Crystal record: Ta4VW (C2/m)

Ta4VW was built from V5W (C2/m) by replacing 80% of the V by Ta in an ordered pattern.

The geometry is from r2SCAN (VASP, 500 eV cutoff) under symmetry constraints. Values from PBEsol (GPAW) and the machine-learned potential PET-OMat-S follow a separate relaxation.

Computing times, on virtual CPUs of a shared AMD EPYC server
Method | k-points | One run
r2SCAN (VASP) | 12×12×6 | not given
PBEsol (GPAW) | 12×12×6 | 4.9 min on 8 CPUs
PET-OMat-S | n/a | under 1 s on 1 CPU
PBEsol+DMFT (w2dynamics) | 12×12×6 | not given
One run is the wall time to compute the 6-atom cell from scratch, at fixed geometry with those k-points, plus any analysis of its bands, orbitals and charges, which differs between methods. DMFT's k-points and times are for primitive cells, which can have fewer atoms, and one run covers its bands and all the iterations of its loop.

The density of states is a broadened average over interpolated bands, and can be 20% or more from the value at the Fermi level itself.

The crystal is monoclinic (C2/m). Its primitive cell in extended XYZ format, in Å:
6
Lattice="5.1518 -1.6107 0.0123 5.1518 1.6107 0.0123 -2.018 0 6.1289" pbc="T T T"
V 0 0 0
Ta 3.157 0 1.039
Ta 5.128 0 5.115
Ta 2.16 0 4.127
Ta 6.125 0 2.027
W -1.009 0 3.064

Property | r2SCAN | PBEsol | PET-OMat-S
Formation energy (eV/atom) | −0.025 | −0.020 | −0.024
Volume per atom (Å³) | 16.97 | 16.61 | 17.14
Bulk modulus (GPa) | n/a | n/a | 194
Density of states within 0.4 eV of E_F (states/eV per atom) | 1.18 | 1.20 | n/a

It has no band gap in r2SCAN, and the states at the Fermi level are mainly Ta d and V d. Dynamical mean-field theory (PBEsol+DMFT in w2dynamics; U = 4.9 eV and J = 0.64 eV on V d) describes the paramagnet at 600 K. Such results depend on U and J. The paramagnet is a Fermi liquid. It has a mass enhancement of 1.2 and no large unscreened d moment.

At 0 K, PET-OMat-S finds no imaginary vibration in a supercell of 48 atoms. Its r2SCAN energy of mixing from V5W and Ta5W in the C2/m structure is +5 meV/atom.